Relaxed structures: K6MnTe4

One point defect at a time was put into K6MnTe4: Te vacancy (7-fold site); Mn-on-Te antisite (7-fold site); Te vacancy (8-fold site). The perfect cell has 44 atoms. Its lattice was held, and the atoms relaxed.

A neutral Te vacancy (7-fold site) in K6MnTe4 (P63mc), 44-atom cell, spin-polarized, relaxed in r2SCAN:
{"group": "P3m1", "cell": {"a": 10.984, "c": 16.772}, "sites": [["K", "3d", 0.0434, 0.5217, 0.3398], ["K", "3d", 0.0518, 0.5259, 0.8393], ["K", "3d", 0.1481, 0.2962, 0.9999], ["K", "3d", 0.15, 0.2999, 0.4995], ["K", "3d", 0.292, 0.146, 0.7505], ["K", "3d", 0.2954, 0.1477, 0.2489], ["K", "3d", 0.5245, 0.049, 0.0905], ["K", "3d", 0.528, 0.0561, 0.5945], ["Mn", "1b", "1/3", "2/3", 0.1504], ["Mn", "1b", "1/3", "2/3", 0.6311], ["Mn", "1c", "2/3", "1/3", 0.3998], ["Mn", "1c", "2/3", "1/3", 0.9016], ["Te", "1b", "1/3", "2/3", 0.9846], ["Te", "1c", "2/3", "1/3", 0.2336], ["Te", "1c", "2/3", "1/3", 0.736], ["Te", "3d", 0.1945, 0.3889, 0.2022], ["Te", "3d", 0.1952, 0.3904, 0.6976], ["Te", "3d", 0.3878, 0.1939, 0.9515], ["Te", "3d", 0.3886, 0.1943, 0.4503]]}

A neutral Te vacancy (7-fold site) in K6MnTe4 (P63mc), 44-atom cell, spin-polarized, relaxed in PBEsol:
{"group": "P3m1", "cell": {"a": 10.823, "c": 16.601}, "sites": [["K", "3d", 0.0422, 0.5211, 0.3383], ["K", "3d", 0.0507, 0.5253, 0.8406], ["K", "3d", 0.1472, 0.2945, 0.0001], ["K", "3d", 0.1493, 0.2987, 0.4979], ["K", "3d", 0.2923, 0.1462, 0.7507], ["K", "3d", 0.2936, 0.1468, 0.2488], ["K", "3d", 0.5248, 0.0496, 0.0905], ["K", "3d", 0.5281, 0.0562, 0.5935], ["Mn", "1b", "1/3", "2/3", 0.1495], ["Mn", "1b", "1/3", "2/3", 0.6513], ["Mn", "1c", "2/3", "1/3", 0.399], ["Mn", "1c", "2/3", "1/3", 0.9009], ["Te", "1b", "1/3", "2/3", 0.9854], ["Te", "1c", "2/3", "1/3", 0.2346], ["Te", "1c", "2/3", "1/3", 0.737], ["Te", "3d", 0.195, 0.39, 0.6968], ["Te", "3d", 0.1954, 0.3908, 0.2008], ["Te", "3d", 0.3898, 0.1949, 0.9505], ["Te", "3d", 0.3906, 0.1953, 0.4493]]}

A neutral Mn-on-Te antisite (7-fold site) in K6MnTe4 (P63mc), 44-atom cell, spin-polarized, relaxed in r2SCAN:
{"group": "P3m1", "cell": {"a": 10.984, "c": 16.772}, "sites": [["K", "3d", 0.0421, 0.5211, 0.3375], ["K", "3d", 0.047, 0.5235, 0.8402], ["K", "3d", 0.1377, 0.2754, 0.4977], ["K", "3d", 0.1475, 0.295, 0.9992], ["K", "3d", 0.2936, 0.1468, 0.2474], ["K", "3d", 0.2943, 0.1472, 0.7501], ["K", "3d", 0.5245, 0.0489, 0.0899], ["K", "3d", 0.5275, 0.0549, 0.5912], ["Mn", "1b", "1/3", "2/3", 0.1475], ["Mn", "1b", "1/3", "2/3", 0.5087], ["Mn", "1b", "1/3", "2/3", 0.671], ["Mn", "1c", "2/3", "1/3", 0.3975], ["Mn", "1c", "2/3", "1/3", 0.9005], ["Te", "1b", "1/3", "2/3", 0.9811], ["Te", "1c", "2/3", "1/3", 0.2316], ["Te", "1c", "2/3", "1/3", 0.7346], ["Te", "3d", 0.1924, 0.3847, 0.6961], ["Te", "3d", 0.1947, 0.3893, 0.1995], ["Te", "3d", 0.3881, 0.194, 0.9503], ["Te", "3d", 0.3897, 0.1949, 0.4485]]}

A neutral Mn-on-Te antisite (7-fold site) in K6MnTe4 (P63mc), 44-atom cell, spin-polarized, relaxed in PBEsol:
{"group": "P3m1", "cell": {"a": 10.823, "c": 16.601}, "sites": [["K", "3d", 0.0478, 0.5239, 0.3397], ["K", "3d", 0.0484, 0.5242, 0.8393], ["K", "3d", 0.1373, 0.2745, 0.4936], ["K", "3d", 0.147, 0.294, 0.0004], ["K", "3d", 0.2929, 0.1465, 0.7482], ["K", "3d", 0.2932, 0.1466, 0.2477], ["K", "3d", 0.5247, 0.0495, 0.0896], ["K", "3d", 0.5273, 0.0546, 0.5911], ["Mn", "1b", "1/3", "2/3", 0.1474], ["Mn", "1b", "1/3", "2/3", 0.5341], ["Mn", "1b", "1/3", "2/3", 0.6844], ["Mn", "1c", "2/3", "1/3", 0.3947], ["Mn", "1c", "2/3", "1/3", 0.899], ["Te", "1b", "1/3", "2/3", 0.9829], ["Te", "1c", "2/3", "1/3", 0.2314], ["Te", "1c", "2/3", "1/3", 0.7349], ["Te", "3d", 0.1933, 0.3866, 0.6908], ["Te", "3d", 0.1958, 0.3916, 0.1999], ["Te", "3d", 0.3894, 0.1947, 0.9481], ["Te", "3d", 0.3932, 0.1966, 0.4473]]}

A neutral Te vacancy (8-fold site) in K6MnTe4 (P63mc), 44-atom cell, spin-polarized, relaxed in r2SCAN:
43
Lattice="10.9837 0 0 -5.4919 9.5122 0 0 0 16.7717" pbc="T T T"
K 0.022 2.757 0.039
K 3.115 8.115 0.039
K -3.12 8.143 0.21
K 5.587 0.504 1.474
K 7.849 4.422 1.474
K 3.233 4.475 1.536
Mn 0.144 6.259 2.436
Te -0.05 3.737 3.397
Te 2.231 7.688 3.397
Te 5.525 3.151 3.912
K 2.363 1.337 4.134
K 5.515 6.798 4.134
K 8.643 1.351 4.239
K -2.381 4.981 5.737
K 2.343 4.989 5.716
K -0.012 9.084 5.737
Mn 5.488 3.173 6.697
Te 3.191 1.852 7.523
Te 5.484 5.823 7.523
Te 7.774 1.853 7.578
Te -0.04 6.364 8.081
K -0.004 2.83 8.356
K -3.111 8.138 8.394
K 3.039 8.101 8.356
K 5.464 0.472 9.905
K 3.151 4.522 9.903
K 7.815 4.544 9.905
Mn -0.015 6.35 10.871
Te 0 3.706 11.73
Te -2.306 7.673 11.734
Te 2.283 7.66 11.73
Te 5.471 3.183 12.285
K 8.529 1.417 12.5
K 2.422 1.408 12.589
K 5.483 6.71 12.589
K -2.341 5.007 14.096
K 2.331 4.996 14.108
K -0.015 9.036 14.096
Mn 5.503 3.164 15.064
Te 7.815 1.83 15.874
Te 3.225 1.836 15.951
Te 5.515 5.801 15.951
Te -0.059 6.375 16.503

A neutral Te vacancy (8-fold site) in K6MnTe4 (P63mc), 44-atom cell, spin-polarized, relaxed in PBEsol:
43
Lattice="10.8234 0 0 -5.4117 9.3734 0 0 0 16.6006" pbc="T T T"
K 0.022 2.727 0.03
K 3.061 7.991 0.03
K -3.09 8.033 0.175
K 5.503 0.498 1.461
K 3.219 4.391 1.523
K 7.732 4.359 1.461
Mn 0.216 6.124 2.361
Te -0.052 3.688 3.355
Te 2.192 7.575 3.355
Te 5.447 3.104 3.907
K 2.328 1.313 4.104
K 5.438 6.701 4.104
K 8.506 1.338 4.209
K -2.346 4.907 5.695
K 2.306 4.917 5.659
K -0.011 8.952 5.695
Mn 5.405 3.129 6.633
Te 3.156 1.834 7.439
Te 5.402 5.723 7.439
Te 7.643 1.836 7.499
Te -0.04 6.272 8.025
K -0.005 2.779 8.28
K -3.076 8.025 8.311
K 3.002 7.989 8.28
K 5.381 0.469 9.81
K 3.106 4.456 9.806
K 7.697 4.479 9.81
Mn -0.017 6.259 10.756
Te -0.002 3.671 11.601
Te 2.232 7.54 11.601
Te -2.26 7.553 11.605
Te 5.39 3.137 12.186
K 8.412 1.392 12.376
K 2.375 1.384 12.461
K 5.4 6.624 12.461
K -2.312 4.931 13.947
K -0.015 8.91 13.947
K 2.297 4.923 13.963
Mn 5.423 3.118 14.905
Te 7.685 1.812 15.703
Te 3.191 1.818 15.775
Te 5.433 5.701 15.775
Te -0.071 6.29 16.338
